Trigonal Zr2RuVN4 from first principles

Zr2RuVN4 was modelled from Zr2NbVN4 (P3m1; itself made from NbN by substitution) by replacing Nb by Ru.

Structure relaxed by r2SCAN in our DFT code. Also run on that structure: the hybrid HSE06 (our DFT code). Relaxed separately: PBEsol (our DFT code) and the machine-learned potential MACE-MPA-0.

Computing times, on virtual CPUs of a shared AMD EPYC server
Method | k-points | One run
r2SCAN (our DFT code) | 14×14×3 | 49 s on 1 CPU
PBEsol (our DFT code) | 14×14×3 | 26 s on 1 CPU
TPSS (VASP) | 14×14×3 | not given
MS-B86bl (VASP) | 14×14×3 | not given
HSE06 (our DFT code) | 11×11×3 | 52 s on 4 CPUs
HISS (our DFT code) | 11×11×3 | 49 s on 4 CPUs
MACE-MPA-0 | n/a | under 1 s on 1 CPU
PBEsol+DMFT (w2dynamics) | 18×18×4 | not given
One run is the wall time to compute the 8-atom cell from scratch, at fixed geometry with those k-points, plus any analysis of its bands, orbitals and charges, which differs between methods. DMFT's k-points and times are for primitive cells, which can have fewer atoms, and one run covers its bands and all the iterations of its loop.

A machine-learned potential finds that this structure, once disturbed, distorts and gains at least 126 meV per atom. HSE06 tends to make a metal's bands too wide and its moments too large, so a GGA is often nearer to measurement. The density of states is a broadened average over interpolated bands, and can be 20% or more from the value at the Fermi level itself.

The crystal is trigonal, P3m1 (No. 156), with a = 3.040 Å, c = 10.768 Å. Its sites are N 1a (0, 0, 0.2363), 1a (0, 0, 0.0203), 1a (0, 0, 0.7694), 1a (0, 0, 0.4976); V 1b (1/3, 2/3, 0.1189); Zr 1c (2/3, 1/3, 0.3676), 1b (1/3, 2/3, 0.6269); Ru 1c (2/3, 1/3, 0.8630).

Formation energy (eV/atom): r2SCAN gives −0.876, PBEsol gives −0.899, MACE-MPA-0 gives −0.860
Volume per atom (Å³): r2SCAN gives 10.77, PBEsol gives 10.51, MACE-MPA-0 gives 11.46
Density of states at E_F (states/eV per atom): r2SCAN gives 0.56, HSE06 gives 0.49, PBEsol gives 0.54
Highest phonon at Γ (cm⁻¹): PBEsol gives 647, MACE-MPA-0 gives 565

It has no band gap in r2SCAN. It has none in HSE06 or HISS either. MS-B86bl in the program VASP disagrees on the formation energy, giving −0.619 eV/atom. LDA in the program VASP disagrees on the formation energy, giving −1.128 eV/atom. Dynamical mean-field theory (PBEsol+DMFT in w2dynamics; U = 4.8 eV and J = 0.62 eV on Ru d; U = 5.8 eV and J = 0.64 eV on V d; a static U of 6 eV on N p) describes the paramagnet at 600 K. Such results depend on U and J, and some true Mott insulators stay metals. The paramagnet is a Fermi liquid. It has a mass enhancement of 1.2 and no large unscreened d moment.

At 0 K, PBEsol finds it unstable, with imaginary vibration at the zone centre (down to 215i cm⁻¹).